Relaxed structures: Zn2SnSe4

One point defect at a time was put into Zn2SnSe4: Zn vacancy; Zn interstitial; Sn interstitial. The perfect cell has 28 atoms. Its lattice was held, and the atoms relaxed.

A neutral Zn vacancy in Zn2SnSe4 (P-42m), 28-atom cell, spin-polarized, relaxed in r2SCAN:
{"group": "I222", "cell": {"a": 11.142, "b": 11.337, "c": 11.337}, "sites": [["Se", "8k", 0.0959, 0.1039, 0.8737], ["Se", "8k", 0.1245, 0.3627, 0.1176], ["Se", "8k", 0.1321, 0.3661, 0.6137], ["Se", "8k", 0.1351, 0.1403, 0.3953], ["Sn", "8k", 0.2491, 0.0021, 0.2559], ["Zn", "2b", 0, 0.5, 0.5], ["Zn", "2c", 0, 0, 0.5], ["Zn", "2d", 0, 0.5, 0], ["Zn", "8k", 0.0001, 0.2476, 0.2587]]}

A neutral Zn vacancy in Zn2SnSe4 (P-42m), 28-atom cell, spin-polarized, relaxed in PBEsol:
{"group": "I222", "cell": {"a": 11.095, "b": 11.176, "c": 11.176}, "sites": [["Se", "8k", 0.0935, 0.1033, 0.8769], ["Se", "8k", 0.1257, 0.3597, 0.115], ["Se", "8k", 0.1334, 0.3631, 0.6106], ["Se", "8k", 0.1361, 0.1431, 0.3983], ["Sn", "8k", 0.2487, 0.0018, 0.2555], ["Zn", "2b", 0, 0.5, 0.5], ["Zn", "2c", 0, 0, 0.5], ["Zn", "2d", 0, 0.5, 0], ["Zn", "8k", 0.0002, 0.2475, 0.2588]]}

A neutral Zn interstitial in Zn2SnSe4 (P-42m), 28-atom cell, relaxed in r2SCAN:
{"group": "Fmm2", "cell": {"a": 16.033, "b": 16.033, "c": 11.142}, "sites": [["Se", "8c", 0, 0.1158, 0.8709], ["Se", "8c", 0, 0.1236, 0.3805], ["Se", "8d", 0.1137, 0, 0.6221], ["Se", "8d", 0.1199, 0, 0.1132], ["Se", "16e", 0.1525, 0.2489, 0.6221], ["Se", "16e", 0.2495, 0.1351, 0.864], ["Sn", "8c", 0, 0.2453, 0.7234], ["Sn", "8d", 0.2465, 0, 0.7469], ["Zn", "4a", 0, 0, 0.2538], ["Zn", "16e", 0.1237, 0.1352, 0.9904], ["Zn", "16e", 0.132, 0.1253, 0.4992]]}

A neutral Zn interstitial in Zn2SnSe4 (P-42m), 28-atom cell, relaxed in PBEsol:
{"group": "Fmm2", "cell": {"a": 15.805, "b": 15.805, "c": 11.095}, "sites": [["Se", "8c", 0, 0.1119, 0.87], ["Se", "8c", 0, 0.1245, 0.38], ["Se", "8d", 0.1092, 0, 0.6228], ["Se", "8d", 0.1199, 0, 0.1115], ["Se", "16e", 0.1544, 0.2489, 0.6245], ["Se", "16e", 0.2496, 0.1391, 0.8626], ["Sn", "8c", 0, 0.2437, 0.7233], ["Sn", "8d", 0.2453, 0, 0.7477], ["Zn", "4a", 0, 0, 0.2526], ["Zn", "16e", 0.1237, 0.1355, 0.9905], ["Zn", "16e", 0.1324, 0.1249, 0.4992]]}

A neutral Sn interstitial in Zn2SnSe4 (P-42m), 28-atom cell, relaxed in r2SCAN:
29
Lattice="-5.6685 5.6685 -5.5708 -5.6685 -5.6685 5.5708 5.6685 5.6685 5.5708" pbc="T T T"
Se -4.292 4.272 -4.168
Sn -2.834 2.834 -2.688
Zn -2.729 5.667 -0.098
Zn -8.37 0.013 0.134
Zn -5.682 2.701 0.134
Zn 0.013 2.967 0.134
Se -4.438 -1.23 1.417
Se -1.396 1.376 1.403
Se -4.272 4.292 1.403
Se -1.23 6.899 1.417
Se -6.889 1.22 1.622
Se 1.22 4.448 1.622
Sn -1.583 -1.583 2.071
Sn 2.834 2.834 2.796
Sn -2.834 2.834 2.882
Se -6.894 -1.316 4.123
Se -4.353 1.225 4.123
Se 1.282 1.282 4.11
Se -1.316 4.443 4.123
Se 1.225 6.984 4.123
Se -4.445 -4.445 4.621
Se -1.223 -1.223 4.621
Zn -5.667 2.729 5.473
Zn -0.002 2.939 5.473
Zn 2.729 5.67 5.473
Zn -2.967 -0.013 5.705
Se -1.376 1.396 6.974
Sn 1.583 1.583 7.642
Se -1.282 -1.282 9.681

A neutral Sn interstitial in Zn2SnSe4 (P-42m), 28-atom cell, relaxed in PBEsol:
29
Lattice="-5.5878 5.5878 -5.5476 -5.5878 -5.5878 5.5476 5.5878 5.5878 5.5476" pbc="T T T"
Se -4.258 4.248 -4.147
Sn -2.795 2.794 -2.674
Zn -2.692 5.571 -0.089
Zn -8.234 0.034 0.12
Zn -5.621 2.646 0.12
Zn 0.034 2.942 0.12
Se -4.439 -1.15 1.427
Se -1.34 1.33 1.4
Se -4.248 4.256 1.402
Se -1.15 6.736 1.427
Se -6.742 1.154 1.636
Se 1.154 4.434 1.636
Sn -1.583 -1.583 2.059
Sn 2.794 2.794 2.79
Sn -2.794 2.793 2.874
Se -6.758 -1.258 4.085
Se -4.33 1.169 4.085
Se 1.232 1.232 4.108
Se -1.258 4.418 4.085
Se 1.169 6.846 4.085
Se -4.463 -4.463 4.594
Se -1.119 -1.119 4.599
Zn -5.573 2.69 5.459
Zn -0.017 2.896 5.458
Zn 2.69 5.602 5.459
Zn -2.942 -0.033 5.668
Se -1.332 1.34 6.949
Sn 1.586 1.586 7.601
Se -1.231 -1.231 9.656
